Relaxed structures: PtSi

A uniaxial stress strained PtSi along [001]. Positive strain is tensile. The atoms and the rest of the lattice relaxed, so that the only stress is the imposed one.

PtSi (Pnma), -1.6% uniaxial strain along [001], relaxed in PBE (VASP):
{"group": "Pnma", "cell": {"a": 5.668, "b": 3.661, "c": 5.897}, "sites": [["Pt", "4c", 0.005, 0.75, 0.1933], ["Si", "4c", 0.1776, 0.25, 0.4146]]}

PtSi (Pnma), -0.8% uniaxial strain along [001], relaxed in PBE (VASP):
{"group": "Pnma", "cell": {"a": 5.662, "b": 3.644, "c": 5.945}, "sites": [["Pt", "4c", 0.0052, 0.75, 0.1935], ["Si", "4c", 0.178, 0.25, 0.4159]]}

PtSi (Pnma), +0.8% uniaxial strain along [001], relaxed in PBE (VASP):
{"group": "Pnma", "cell": {"a": 5.647, "b": 3.614, "c": 6.041}, "sites": [["Pt", "4c", 0.0056, 0.75, 0.1939], ["Si", "4c", 0.1788, 0.25, 0.4182]]}

PtSi (Pnma), +1.6% uniaxial strain along [001], relaxed in PBE (VASP):
{"group": "Pnma", "cell": {"a": 5.638, "b": 3.6, "c": 6.089}, "sites": [["Pt", "4c", 0.0058, 0.75, 0.1941], ["Si", "4c", 0.1793, 0.25, 0.4192]]}

PtSi (Pnma), +1.6% uniaxial strain along [001], other dimensions held, relaxed in PBE (VASP):
{"group": "Pnma", "cell": {"a": 5.655, "b": 3.628, "c": 6.089}, "sites": [["Pt", "4c", 0.0073, 0.75, 0.1945], ["Si", "4c", 0.1797, 0.25, 0.4183]]}
